Relaxed structures: PtCuAl4

In PtCuAl4, one Al atom in 16 (10-fold site) was replaced by Si, Ga or Sn. All runs used one cell of 24 atoms, in which the atoms and the lattice relaxed.

Si substituting for Al (10-fold site) in PtCuAl4 (R-3m), 1 in 16, relaxed in PBEsol (Quantum ESPRESSO):
{"group": "R3m", "cell": {"a": 8.195, "c": 20.136}, "sites": [["Al", "3a", 0, 0, 0.1259], ["Al", "3a", 0, 0, 0.3776], ["Al", "3a", 0, 0, 0.6229], ["Al", "9b", 0.0003, 0.5001, 0.8732], ["Al", "9b", 0.0004, 0.5002, 0.1269], ["Al", "9b", 0.1672, 0.3344, 0.7104], ["Al", "9b", 0.1674, 0.3348, 0.9563], ["Cu", "3a", 0, 0, 0.5003], ["Cu", "9b", 0.0058, 0.5029, 0.5007], ["Pt", "3a", 0, 0, 0.9974], ["Pt", "9b", 0.1668, 0.3337, 0.3335], ["Si", "3a", 0, 0, 0.8728]]}

Ga substituting for Al (10-fold site) in PtCuAl4 (R-3m), 1 in 16, relaxed in PBEsol (Quantum ESPRESSO):
{"group": "R3m", "cell": {"a": 8.222, "c": 20.154}, "sites": [["Al", "3a", 0, 0, 0.3772], ["Al", "3a", 0, 0, 0.6228], ["Al", "3a", 0, 0, 0.8731], ["Al", "9b", 0, 0.5, 0.127], ["Al", "9b", 0.1667, 0.3335, 0.2062], ["Al", "9b", 0.1667, 0.3335, 0.9561], ["Al", "9b", 0.167, 0.334, 0.7105], ["Cu", "3a", 0, 0, 0.4999], ["Cu", "9b", 0.0009, 0.5005, 0.5], ["Ga", "3a", 0, 0, 0.1284], ["Pt", "3a", 0, 0, 0.9992], ["Pt", "9b", 0.0001, 0.5001, 0]]}

Sn substituting for Al (10-fold site) in PtCuAl4 (R-3m), 1 in 16, relaxed in PBEsol (Quantum ESPRESSO):
{"group": "R3m", "cell": {"a": 8.271, "c": 20.291}, "sites": [["Al", "3a", 0, 0, 0.1269], ["Al", "3a", 0, 0, 0.3761], ["Al", "3a", 0, 0, 0.6231], ["Al", "9b", 0.0008, 0.5004, 0.3768], ["Al", "9b", 0.0082, 0.5041, 0.1251], ["Al", "9b", 0.167, 0.334, 0.207], ["Al", "9b", 0.1685, 0.3369, 0.9584], ["Cu", "3a", 0, 0, 0.5002], ["Cu", "9b", 0.1705, 0.3411, 0.8328], ["Pt", "3a", 0, 0, 0.0032], ["Pt", "9b", 0.1673, 0.3345, 0.3332], ["Sn", "3a", 0, 0, 0.871]]}
